Relaxed structures: SnPt2STe4Se

Shear strain was applied to SnPt2STe4Se between [001] and [010]. The strain is the decrease of the right angle between them, in hundredths of a radian. Indices refer to the conventional cell of the ordered crystal (Cm). Only the atoms relaxed in the strained cells.

SnPt2STe4Se (Cm), +1.5% shear strain between [001] and [010], relaxed in r2SCAN+D3(BJ):
9
Lattice="-0.0314 -3.9429 0.0001 -5.7864 -0.0409 0.0201 -0.1043 1.9703 -10.1693" pbc="T T T"
Sn -5.882 -2.009 -10.093
Se -1.522 0.005 -8.849
Te -4.384 -2.026 -7.631
Pt -0.144 -0.002 -6.708
Te -1.604 -1.962 -5.613
S -4.723 -0.055 -4.598
Pt -5.788 -2.014 -3.464
Te -1.444 0.008 -2.458
Te -4.12 -2.012 -1.331

SnPt2STe4Se (Cm), +1.5% shear strain between [001] and [010], relaxed in rVV10:
9
Lattice="-0.0304 -4.0619 0 -5.6055 -0.0421 0.0054 -0.128 2.0298 -10.4886" pbc="T T T"
Sn -0.159 -2.026 -10.429
Se -1.596 0.004 -9.085
Te -4.211 -2.087 -7.888
Pt -0.156 -0.004 -6.91
Te -1.62 -2.023 -5.777
S -4.518 -0.058 -4.769
Pt -5.579 -2.075 -3.593
Te -1.461 0.007 -2.575
Te -3.914 -2.068 -1.396

SnPt2STe4Se (Cm), +3% shear strain between [001] and [010], relaxed in r2SCAN+D3(BJ):
9
Lattice="-0.0628 -3.9429 0.0002 -5.7864 -0.0818 0.0201 -0.0886 1.9692 -10.1694" pbc="T T T"
Sn -5.898 -2.047 -10.093
Se -1.521 0.011 -8.849
Te -4.4 -2.081 -7.63
Pt -0.144 -0.005 -6.708
Te -1.619 -1.953 -5.613
S -4.724 -0.11 -4.598
Pt -5.804 -2.057 -3.464
Te -1.444 0.016 -2.458
Te -4.136 -2.052 -1.331

SnPt2STe4Se (Cm), +3% shear strain between [001] and [010], relaxed in rVV10:
9
Lattice="-0.0608 -4.0619 0.0001 -5.6055 -0.0842 0.0054 -0.1128 2.0286 -10.4886" pbc="T T T"
Sn -0.174 -2.02 -10.429
Se -1.596 0.008 -9.085
Te -4.227 -2.143 -7.887
Pt -0.156 -0.007 -6.91
Te -1.635 -2.015 -5.777
S -4.519 -0.116 -4.769
Pt -5.594 -2.12 -3.594
Te -1.46 0.015 -2.575
Te -3.93 -2.105 -1.395

SnPt2STe4Se (Cm), +4.5% shear strain between [001] and [010], relaxed in r2SCAN+D3(BJ):
9
Lattice="-0.0942 -3.9429 0.0003 -5.7864 -0.1227 0.0201 -0.0729 1.9681 -10.1695" pbc="T T T"
Sn -5.913 -2.085 -10.092
Se -1.521 0.016 -8.849
Te -4.415 -2.135 -7.629
Pt -0.144 -0.007 -6.708
Te -1.635 -1.943 -5.614
S -4.725 -0.164 -4.598
Pt -5.82 -2.1 -3.464
Te -1.444 0.024 -2.459
Te -4.152 -2.092 -1.332

SnPt2STe4Se (Cm), +4.5% shear strain between [001] and [010], relaxed in rVV10:
9
Lattice="-0.0912 -4.0619 0.0001 -5.6055 -0.1264 0.0054 -0.0976 2.0275 -10.4887" pbc="T T T"
Sn -0.188 -2.015 -10.428
Se -1.595 0.013 -9.085
Te -4.243 -2.199 -7.885
Pt -0.157 -0.011 -6.91
Te -1.65 -2.007 -5.778
S -4.519 -0.174 -4.769
Pt -5.609 -2.165 -3.595
Te -1.458 0.022 -2.576
Te -3.947 -2.142 -1.395
